Relaxed structures: GeSbTe3

Sheets with different numbers of (0001) layers were taken from layered GeSbTe3, stacked as in the bulk. Each sheet stands free in vacuum, and its atoms and in-plane lattice relaxed.

GeSbTe3 (R3m), relaxed in r2SCAN+rVV10 (our DFT code):
{"group": "R3m", "cell": {"a": 4.097, "c": 31.076}, "sites": [["Ge", "3a", 0, 0, 0.0024], ["Sb", "3a", 0, 0, 0.7972], ["Te", "3a", 0, 0, 0.1891], ["Te", "3a", 0, 0, 0.4011], ["Te", "3a", 0, 0, 0.6211]]}

GeSbTe3 (R3m), relaxed in LDA (our DFT code):
{"group": "R3m", "cell": {"a": 4.058, "c": 29.651}, "sites": [["Ge", "3a", 0, 0, 0.0013], ["Sb", "3a", 0, 0, 0.7991], ["Te", "3a", 0, 0, 0.1939], ["Te", "3a", 0, 0, 0.3996], ["Te", "3a", 0, 0, 0.617]]}

A sheet of GeSbTe3 (R3m), 1 layer, relaxed in r2SCAN+rVV10 (our DFT code):
5
Lattice="4.0783 0 0 -2.0391 3.5319 0 0 0 20.4793" pbc="T T F"
Te 2.039 1.177 6.588
Ge 0 0 8.073
Te 0 2.355 10.137
Sb 2.039 1.177 12.083
Te 0 0 13.9

A sheet of GeSbTe3 (R3m), 1 layer, relaxed in rVV10 (VASP):
5
Lattice="4.1788 0 0 -2.0894 3.6189 0 0 0 20.4793" pbc="T T F"
Te 2.089 1.206 6.473
Ge 0 0 7.988
Te 0 2.413 10.168
Sb 2.089 1.206 12.149
Te 0 0 14.003

A sheet of GeSbTe3 (R3m), 1 layer, relaxed in LDA (our DFT code):
5
Lattice="4.0172 0 0 -2.0086 3.479 0 0 0 20.4793" pbc="T T F"
Te 2.009 1.16 6.638
Ge 0 0 8.124
Te 0 2.319 10.104
Sb 2.009 1.16 12.052
Te 0 0 13.863

A sheet of GeSbTe3 (R3m), 2 layers, relaxed in r2SCAN+rVV10 (our DFT code):
10
Lattice="4.0847 0 0 -2.0424 3.5375 0 0 0 30.8036" pbc="T T F"
Te 2.042 1.179 6.488
Ge 0 0 7.972
Te 0 2.358 10.028
Sb 2.042 1.179 11.977
Te 0 0 13.8
Te 0 2.358 17.015
Ge 2.042 1.179 18.504
Te 0 0 20.567
Sb 0 2.358 22.509
Te 2.042 1.179 24.324

A sheet of GeSbTe3 (R3m), 2 layers, relaxed in rVV10 (VASP):
10
Lattice="4.1927 0 0 -2.0963 3.631 0 0 0 30.8036" pbc="T T F"
Te 2.096 1.21 6.358
Ge 0 0 7.866
Te 0 2.421 10.059
Sb 2.096 1.21 12.037
Te 0 0 13.902
Te 0 2.421 16.91
Ge 2.096 1.21 18.431
Te 0 0 20.605
Sb 0 2.421 22.584
Te 2.096 1.21 24.431

A sheet of GeSbTe3 (R3m), 2 layers, relaxed in LDA (our DFT code):
10
Lattice="4.0355 0 0 -2.0177 3.4948 0 0 0 30.8036" pbc="T T F"
Te 2.018 1.165 6.791
Ge 0 0 8.272
Te 0 2.33 10.225
Sb 2.018 1.165 12.183
Te 0 0 14.011
Te 0 2.33 16.823
Ge 2.018 1.165 18.329
Te 0 0 20.284
Sb 0 2.33 22.232
Te 2.018 1.165 24.033

A sheet of GeSbTe3 (R3m), 3 layers, relaxed in r2SCAN+rVV10 (our DFT code):
15
Lattice="4.0891 0 0 -2.0446 3.5413 0 0 0 41.128" pbc="T T F"
Te 2.045 1.18 6.439
Ge 0 0 7.92
Te 0 2.361 9.976
Sb 2.045 1.18 11.922
Te 0 0 13.743
Te 0 2.361 16.923
Ge 2.045 1.18 18.413
Te 0 0 20.457
Sb 0 2.361 22.405
Te 2.045 1.18 24.227
Te 0 0 27.393
Ge 0 2.361 28.88
Te 2.045 1.18 30.939
Sb 0 0 32.88
Te 0 2.361 34.692

A sheet of GeSbTe3 (R3m), 3 layers, relaxed in rVV10 (VASP):
15
Lattice="4.2028 0 0 -2.1014 3.6397 0 0 0 41.128" pbc="T T F"
Te 2.101 1.213 6.34
Ge 0 0 7.846
Te 0 2.426 10.039
Sb 2.101 1.213 12.012
Te 0 0 13.875
Te 0 2.426 16.809
Ge 2.101 1.213 18.332
Te 0 0 20.486
Sb 0 2.426 22.47
Te 2.101 1.213 24.332
Te 0 0 27.265
Ge 0 2.426 28.786
Te 2.101 1.213 30.938
Sb 0 0 32.918
Te 0 2.426 34.761

A sheet of GeSbTe3 (R3m), 3 layers, relaxed in LDA (our DFT code):
15
Lattice="4.0458 0 0 -2.0229 3.5038 0 0 0 41.128" pbc="T T F"
Te 2.023 1.168 7.051
Ge 0 0 8.527
Te 0 2.336 10.487
Sb 2.023 1.168 12.435
Te 0 0 14.265
Te 0 2.336 16.965
Ge 2.023 1.168 18.481
Te 0 0 20.403
Sb 0 2.336 22.368
Te 2.023 1.168 24.196
Te 0 0 26.894
Ge 0 2.336 28.402
Te 2.023 1.168 30.348
Sb 0 0 32.295
Te 0 2.336 34.091
